Relaxed structures: TiW2C2

In TiW2C2, every Ti atom was replaced by Al, V, Hf or Ta. Each began in the structure of TiW2C2, and the atoms and the lattice relaxed within its symmetry.

TiW2C2 (Immm), relaxed in LDA (VASP):
{"group": "Immm", "cell": {"a": 2.986, "b": 4.256, "c": 8.966}, "sites": [["C", "4j", 0, 0.5, 0.3362], ["Ti", "2a", 0, 0, 0], ["W", "4i", 0, 0, 0.3272]]}

TiW2C2 (Immm), relaxed in OFR2 (VASP):
{"group": "Immm", "cell": {"a": 3.006, "b": 4.287, "c": 9.064}, "sites": [["C", "4j", 0, 0.5, 0.336], ["Ti", "2a", 0, 0, 0], ["W", "4i", 0, 0, 0.3275]]}

TiW2C2 (Immm), relaxed in HSE12s+SOC (our DFT code):
{"group": "Immm", "cell": {"a": 2.989, "b": 4.257, "c": 9.057}, "sites": [["C", "4j", 0, 0.5, 0.3372], ["Ti", "2a", 0, 0, 0], ["W", "4i", 0, 0, 0.3247]]}

AlW2C2 (Immm), relaxed in PBEsol (our DFT code):
{"group": "Immm", "cell": {"a": 2.927, "b": 4.161, "c": 9.337}, "sites": [["Al", "2a", 0, 0, 0], ["C", "4j", 0, 0.5, 0.3435], ["W", "4i", 0, 0, 0.3274]]}

AlW2C2 (Immm), relaxed in HSE06 (our DFT code):
{"group": "Immm", "cell": {"a": 2.919, "b": 4.15, "c": 9.372}, "sites": [["Al", "2a", 0, 0, 0], ["C", "4j", 0, 0.5, 0.3435], ["W", "4i", 0, 0, 0.3283]]}

AlW2C2 (Immm), relaxed in HSE12s+SOC (our DFT code):
{"group": "Immm", "cell": {"a": 2.913, "b": 4.141, "c": 9.349}, "sites": [["Al", "2a", 0, 0, 0], ["C", "4j", 0, 0.5, 0.3435], ["W", "4i", 0, 0, 0.3283]]}

VW2C2 (Immm), relaxed in PBEsol (our DFT code):
{"group": "Immm", "cell": {"a": 2.94, "b": 4.263, "c": 8.764}, "sites": [["C", "4j", 0, 0.5, 0.3375], ["V", "2a", 0, 0, 0], ["W", "4i", 0, 0, 0.3338]]}

VW2C2 (Immm), relaxed in HSE06 (our DFT code):
{"group": "Immm", "cell": {"a": 2.931, "b": 4.259, "c": 8.795}, "sites": [["C", "4j", 0, 0.5, 0.3387], ["V", "2a", 0, 0, 0], ["W", "4i", 0, 0, 0.3333]]}

VW2C2 (Immm), relaxed in HSE12s+SOC (our DFT code):
{"group": "Immm", "cell": {"a": 2.922, "b": 4.248, "c": 8.79}, "sites": [["C", "4j", 0, 0.5, 0.3393], ["V", "2a", 0, 0, 0], ["W", "4i", 0, 0, 0.3326]]}

HfW2C2 (Immm), relaxed in PBEsol (our DFT code):
{"group": "Immm", "cell": {"a": 3.094, "b": 4.255, "c": 9.555}, "sites": [["C", "4j", 0, 0.5, 0.3317], ["Hf", "2a", 0, 0, 0], ["W", "4i", 0, 0, 0.3189]]}

HfW2C2 (Immm), relaxed in HSE06 (our DFT code):
{"group": "Immm", "cell": {"a": 3.107, "b": 4.213, "c": 9.779}, "sites": [["C", "4j", 0, 0.5, 0.3339], ["Hf", "2a", 0, 0, 0], ["W", "4i", 0, 0, 0.3136]]}

HfW2C2 (Immm), relaxed in HSE12s+SOC (our DFT code):
{"group": "Immm", "cell": {"a": 3.101, "b": 4.158, "c": 10.034}, "sites": [["C", "4j", 0, 0.5, 0.3367], ["Hf", "2a", 0, 0, 0], ["W", "4i", 0, 0, 0.3075]]}

TaW2C2 (Immm), relaxed in PBEsol (our DFT code):
{"group": "Immm", "cell": {"a": 3.014, "b": 4.319, "c": 9.105}, "sites": [["C", "4j", 0, 0.5, 0.3296], ["Ta", "2a", 0, 0, 0], ["W", "4i", 0, 0, 0.3324]]}

TaW2C2 (Immm), relaxed in LDA (VASP):
{"group": "Immm", "cell": {"a": 3.005, "b": 4.306, "c": 9.074}, "sites": [["C", "4j", 0, 0.5, 0.3294], ["Ta", "2a", 0, 0, 0], ["W", "4i", 0, 0, 0.3328]]}

TaW2C2 (Immm), relaxed in OFR2 (VASP):
{"group": "Immm", "cell": {"a": 3.017, "b": 4.342, "c": 9.137}, "sites": [["C", "4j", 0, 0.5, 0.3286], ["Ta", "2a", 0, 0, 0], ["W", "4i", 0, 0, 0.3348]]}

TaW2C2 (Immm), relaxed in r2SCAN+D3(BJ) (our DFT code):
{"group": "Immm", "cell": {"a": 3.011, "b": 4.329, "c": 9.117}, "sites": [["C", "4j", 0, 0.5, 0.3293], ["Ta", "2a", 0, 0, 0], ["W", "4i", 0, 0, 0.3336]]}

TaW2C2 (Immm), relaxed in HSE06 (our DFT code):
{"group": "Immm", "cell": {"a": 3.012, "b": 4.326, "c": 9.135}, "sites": [["C", "4j", 0, 0.5, 0.3304], ["Ta", "2a", 0, 0, 0], ["W", "4i", 0, 0, 0.3312]]}

TaW2C2 (Immm), relaxed in HSE12s+SOC (our DFT code):
{"group": "Immm", "cell": {"a": 3.006, "b": 4.318, "c": 9.12}, "sites": [["C", "4j", 0, 0.5, 0.3306], ["Ta", "2a", 0, 0, 0], ["W", "4i", 0, 0, 0.3307]]}

HfW2C2 (Immm), held on the lattice of TiW2C2, relaxed in r2SCAN (our DFT code):
{"group": "Immm", "cell": {"a": 3.014, "b": 4.283, "c": 9.09}, "sites": [["C", "4j", 0, 0.5, 0.3273], ["Hf", "2a", 0, 0, 0], ["W", "4i", 0, 0, 0.3289]]}

HfW2C2 (Immm), held on the lattice of TiW2C2, relaxed in PBEsol (our DFT code):
{"group": "Immm", "cell": {"a": 3.0, "b": 4.267, "c": 9.019}, "sites": [["C", "4j", 0, 0.5, 0.3271], ["Hf", "2a", 0, 0, 0], ["W", "4i", 0, 0, 0.3297]]}

HfW2C2 (Immm), held on the lattice of TiW2C2, relaxed in HSE06 (our DFT code):
{"group": "Immm", "cell": {"a": 2.996, "b": 4.266, "c": 9.06}, "sites": [["C", "4j", 0, 0.5, 0.3277], ["Hf", "2a", 0, 0, 0], ["W", "4i", 0, 0, 0.3279]]}

HfW2C2 (Immm), held on the lattice of TiW2C2, relaxed in HSE12s+SOC (our DFT code):
{"group": "Immm", "cell": {"a": 2.989, "b": 4.257, "c": 9.058}, "sites": [["C", "4j", 0, 0.5, 0.3276], ["Hf", "2a", 0, 0, 0], ["W", "4i", 0, 0, 0.3276]]}
